Relaxed structures: Nb2SC

One point defect at a time was put into Nb2SC: Nb vacancy; C interstitial. The perfect cell has 32 atoms. Its lattice was held, and the atoms relaxed.

A neutral Nb vacancy in Nb2SC (P63/mmc), 32-atom cell, relaxed in PBEsol (Quantum ESPRESSO):
{"group": "P3m1", "cell": {"a": 6.54, "c": 11.558}, "sites": [["C", "1c", "2/3", "1/3", 0.4994], ["C", "1c", "2/3", "1/3", 0.9987], ["C", "3d", 0.1643, 0.3286, 0.9967], ["C", "3d", 0.1671, 0.3341, 0.5011], ["Nb", "1a", 0, 0, 0.6001], ["Nb", "1b", "1/3", "2/3", 0.1013], ["Nb", "1b", "1/3", "2/3", 0.4043], ["Nb", "3d", 0.0056, 0.5028, 0.9066], ["Nb", "3d", 0.3211, 0.1606, 0.0917], ["Nb", "3d", 0.3311, 0.1655, 0.4042], ["Nb", "3d", 0.5017, 0.0034, 0.5991], ["S", "1a", 0, 0, 0.2465], ["S", "1b", "1/3", "2/3", 0.7509], ["S", "3d", 0.3288, 0.1644, 0.7501], ["S", "3d", 0.5007, 0.0013, 0.2489]]}

A neutral C interstitial in Nb2SC (P63/mmc), 32-atom cell, relaxed in PBEsol (Quantum ESPRESSO):
{"group": "C2/m", "cell": {"a": 11.328, "b": 6.54, "c": 11.558, "beta": 90.0}, "sites": [["C", "2b", 0, 0.5, 0], ["C", "2c", 0, 0, 0.5], ["C", "2d", 0, 0.5, 0.5], ["C", "4e", 0.25, 0.25, 0], ["C", "4f", 0.25, 0.25, 0.5], ["C", "4i", 0.0317, 0, 0.9468], ["Nb", "4i", 0.1586, 0, 0.086], ["Nb", "4i", 0.1654, 0, 0.406], ["Nb", "4i", 0.1655, 0.5, 0.0987], ["Nb", "4i", 0.1657, 0.5, 0.4042], ["Nb", "8j", 0.0833, 0.25, 0.5958], ["Nb", "8j", 0.0944, 0.2812, 0.8928], ["S", "4i", 0.1706, 0, 0.7466], ["S", "4i", 0.1753, 0.5, 0.7412], ["S", "8j", 0.0826, 0.252, 0.2523]]}
